Relaxed structures: IrAgCu3

Biaxial strain was applied to IrAgCu3 in the (001) plane. Positive strain is tensile. Indices refer to the conventional cell of the ordered crystal (Cm). On the hexagonal axes of the simpler crystal in which Cu and Ag aren't told apart, (001) is of the type {0001}. The atoms and the rest of the lattice relaxed, so that the only stress is the imposed one.

IrAgCu3 (Cm), relaxed in SOGGA11 (VASP):
{"group": "Cm", "cell": {"a": 4.708, "b": 2.718, "c": 11.126, "beta": 98.13}, "sites": [["Ag", "2a", 0.2998, 0.5, 0.3992], ["Cu", "2a", 0.0001, 0, 0.0001], ["Cu", "2a", 0.2028, 0, 0.609], ["Cu", "2a", 0.3959, 0, 0.1875], ["Ir", "2a", 0.1013, 0.5, 0.8041]]}

IrAgCu3 (Cm), relaxed in HSE12s (our DFT code):
{"group": "Cm", "cell": {"a": 4.656, "b": 2.689, "c": 11.022, "beta": 97.99}, "sites": [["Ag", "2a", 0.2998, 0.5, 0.3996], ["Cu", "2a", 0.2033, 0, 0.6093], ["Cu", "2a", 0.3954, 0, 0.1866], ["Cu", "2a", 0.5, 0.5, 0.0002], ["Ir", "2a", 0.1015, 0.5, 0.8044]]}

IrAgCu3 (Cm), +1.2% biaxial strain in the (001) plane, relaxed in r2SCAN (our DFT code):
{"group": "Cm", "cell": {"a": 4.697, "b": 2.713, "c": 10.732, "beta": 98.39}, "sites": [["Ag", "2a", 0.2994, 0.5, 0.3981], ["Cu", "2a", 0.0009, 0, 0.003], ["Cu", "2a", 0.2026, 0, 0.6077], ["Cu", "2a", 0.3954, 0, 0.1863], ["Ir", "2a", 0.1016, 0.5, 0.8049]]}

IrAgCu3 (Cm), +1.2% biaxial strain in the (001) plane, relaxed in PBEsol (our DFT code):
{"group": "Cm", "cell": {"a": 4.672, "b": 2.699, "c": 10.667, "beta": 98.38}, "sites": [["Ag", "2a", 0.2994, 0.5, 0.3979], ["Cu", "2a", 0.001, 0, 0.0033], ["Cu", "2a", 0.2023, 0, 0.6067], ["Cu", "2a", 0.3958, 0, 0.1875], ["Ir", "2a", 0.1015, 0.5, 0.8046]]}

IrAgCu3 (Cm), +1.2% biaxial strain in the (001) plane, relaxed in SOGGA11 (VASP):
{"group": "R3m", "cell": {"a": 2.751, "c": 32.726}, "sites": [["Ag", "3a", 0, 0, 0.7996], ["Cu", "3a", 0, 0, 0.2029], ["Cu", "3a", 0, 0, 0.3956], ["Cu", "3a", 0, 0, 0.9998], ["Ir", "3a", 0, 0, 0.6012]]}

IrAgCu3 (Cm), +1.2% biaxial strain in the (001) plane, relaxed in HSE06 (our DFT code):
{"group": "Cm", "cell": {"a": 4.708, "b": 2.723, "c": 10.877, "beta": 98.33}, "sites": [["Ag", "2a", 0.2999, 0.5, 0.3991], ["Cu", "2a", 0.0003, 0, 0.001], ["Cu", "2a", 0.2028, 0, 0.6087], ["Cu", "2a", 0.3957, 0, 0.1867], ["Ir", "2a", 0.1014, 0.5, 0.8045]]}

IrAgCu3 (Cm), +1.2% biaxial strain in the (001) plane, relaxed in HSE12s (our DFT code):
{"group": "Cm", "cell": {"a": 4.712, "b": 2.721, "c": 10.927, "beta": 98.35}, "sites": [["Ag", "2a", 0.2003, 0, 0.6005], ["Cu", "2a", 0.1041, 0.5, 0.8133], ["Cu", "2a", 0.2974, 0.5, 0.3907], ["Cu", "2a", 0.4996, 0.5, 0.9998], ["Ir", "2a", 0.3987, 0, 0.1956]]}

IrAgCu3 (Cm), +2.4% biaxial strain in the (001) plane, relaxed in r2SCAN (our DFT code):
{"group": "Cm", "cell": {"a": 4.753, "b": 2.745, "c": 10.634, "beta": 98.56}, "sites": [["Ag", "2a", 0.2994, 0.5, 0.3981], ["Cu", "2a", 0.0009, 0, 0.003], ["Cu", "2a", 0.2027, 0, 0.6078], ["Cu", "2a", 0.3954, 0, 0.1863], ["Ir", "2a", 0.1016, 0.5, 0.8049]]}

IrAgCu3 (Cm), +2.4% biaxial strain in the (001) plane, relaxed in PBEsol (our DFT code):
{"group": "Cm", "cell": {"a": 4.727, "b": 2.731, "c": 10.572, "beta": 98.55}, "sites": [["Ag", "2a", 0.2006, 0, 0.6021], ["Cu", "2a", 0.1042, 0.5, 0.8126], ["Cu", "2a", 0.2976, 0.5, 0.3933], ["Cu", "2a", 0.499, 0.5, 0.9967], ["Ir", "2a", 0.3985, 0, 0.1954]]}

IrAgCu3 (Cm), +2.4% biaxial strain in the (001) plane, relaxed in SOGGA11 (VASP):
{"group": "Cm", "cell": {"a": 4.821, "b": 2.783, "c": 10.925, "beta": 98.45}, "sites": [["Ag", "2a", 0.2998, 0.5, 0.3994], ["Cu", "2a", 0.2033, 0, 0.6094], ["Cu", "2a", 0.3956, 0, 0.1872], ["Cu", "2a", 0.4999, 0.5, 0.9999], ["Ir", "2a", 0.1014, 0.5, 0.8042]]}

IrAgCu3 (Cm), +2.4% biaxial strain in the (001) plane, relaxed in HSE06 (our DFT code):
{"group": "Cm", "cell": {"a": 4.763, "b": 2.755, "c": 10.772, "beta": 98.51}, "sites": [["Ag", "2a", 0.2001, 0, 0.601], ["Cu", "2a", 0.1043, 0.5, 0.8132], ["Cu", "2a", 0.2972, 0.5, 0.3913], ["Cu", "2a", 0.4998, 0.5, 0.9989], ["Ir", "2a", 0.3986, 0, 0.1955]]}

IrAgCu3 (Cm), +3.6% biaxial strain in the (001) plane, relaxed in r2SCAN (our DFT code):
{"group": "Cm", "cell": {"a": 4.809, "b": 2.777, "c": 10.535, "beta": 98.73}, "sites": [["Ag", "2a", 0.2994, 0.5, 0.398], ["Cu", "2a", 0.0009, 0, 0.0031], ["Cu", "2a", 0.2028, 0, 0.6078], ["Cu", "2a", 0.3953, 0, 0.1862], ["Ir", "2a", 0.1016, 0.5, 0.8049]]}

IrAgCu3 (Cm), +3.6% biaxial strain in the (001) plane, relaxed in PBEsol (our DFT code):
{"group": "Cm", "cell": {"a": 4.783, "b": 2.763, "c": 10.474, "beta": 98.73}, "sites": [["Ag", "2a", 0.2993, 0.5, 0.3978], ["Cu", "2a", 0.001, 0, 0.0035], ["Cu", "2a", 0.2024, 0, 0.6067], ["Cu", "2a", 0.3957, 0, 0.1874], ["Ir", "2a", 0.1015, 0.5, 0.8046]]}

IrAgCu3 (Cm), +3.6% biaxial strain in the (001) plane, relaxed in SOGGA11 (VASP):
{"group": "Cm", "cell": {"a": 4.877, "b": 2.816, "c": 10.825, "beta": 98.61}, "sites": [["Ag", "2a", 0.2998, 0.5, 0.3993], ["Cu", "2a", 0.2035, 0, 0.6095], ["Cu", "2a", 0.3953, 0, 0.1871], ["Cu", "2a", 0.4999, 0.5, 0.9999], ["Ir", "2a", 0.1015, 0.5, 0.8042]]}

IrAgCu3 (Cm), +3.6% biaxial strain in the (001) plane, relaxed in HSE06 (our DFT code):
{"group": "Cm", "cell": {"a": 4.819, "b": 2.787, "c": 10.674, "beta": 98.67}, "sites": [["Ag", "2a", 0.2998, 0.5, 0.3989], ["Cu", "2a", 0.0002, 0, 0.0012], ["Cu", "2a", 0.2029, 0, 0.6086], ["Cu", "2a", 0.3957, 0, 0.1868], ["Ir", "2a", 0.1014, 0.5, 0.8045]]}

IrAgCu3 (Cm), +3.6% biaxial strain in the (001) plane, other dimensions held, relaxed in r2SCAN (our DFT code):
{"group": "Cm", "cell": {"a": 4.809, "b": 2.777, "c": 10.834, "beta": 98.5}, "sites": [["Ag", "2a", 0.2996, 0.5, 0.3988], ["Cu", "2a", 0.0003, 0, 0.0013], ["Cu", "2a", 0.2035, 0, 0.6102], ["Cu", "2a", 0.3948, 0, 0.1846], ["Ir", "2a", 0.1017, 0.5, 0.8051]]}

IrAgCu3 (Cm), +3.6% biaxial strain in the (001) plane, other dimensions held, relaxed in PBEsol (our DFT code):
{"group": "Cm", "cell": {"a": 4.783, "b": 2.763, "c": 10.769, "beta": 98.48}, "sites": [["Ag", "2a", 0.2996, 0.5, 0.3986], ["Cu", "2a", 0.0004, 0, 0.0017], ["Cu", "2a", 0.2031, 0, 0.6089], ["Cu", "2a", 0.3953, 0, 0.1861], ["Ir", "2a", 0.1016, 0.5, 0.8047]]}

IrAgCu3 (Cm), +3.6% biaxial strain in the (001) plane, other dimensions held, relaxed in SOGGA11 (VASP):
{"group": "Cm", "cell": {"a": 4.877, "b": 2.816, "c": 11.133, "beta": 98.4}, "sites": [["Ag", "2a", 0.3002, 0.5, 0.4003], ["Cu", "2a", 0.2043, 0, 0.6127], ["Cu", "2a", 0.3948, 0, 0.1848], ["Cu", "2a", 0.4992, 0.5, 0.9976], ["Ir", "2a", 0.1016, 0.5, 0.8046]]}

IrAgCu3 (Cm), +3.6% biaxial strain in the (001) plane, other dimensions held, relaxed in HSE06 (our DFT code):
{"group": "Cm", "cell": {"a": 4.819, "b": 2.787, "c": 10.981, "beta": 98.38}, "sites": [["Ag", "2a", 0.3002, 0.5, 0.4], ["Cu", "2a", 0.2039, 0, 0.6113], ["Cu", "2a", 0.395, 0, 0.1852], ["Cu", "2a", 0.4995, 0.5, 0.9989], ["Ir", "2a", 0.1015, 0.5, 0.8047]]}

IrAgCu3 (Cm), +3.6% biaxial strain in the (001) plane, other dimensions held, relaxed in HSE12s (our DFT code):
{"group": "Cm", "cell": {"a": 4.824, "b": 2.786, "c": 11.032, "beta": 98.31}, "sites": [["Ag", "2a", 0.3002, 0.5, 0.4004], ["Cu", "2a", 0.2042, 0, 0.6119], ["Cu", "2a", 0.3948, 0, 0.1852], ["Cu", "2a", 0.4992, 0.5, 0.9979], ["Ir", "2a", 0.1016, 0.5, 0.8046]]}
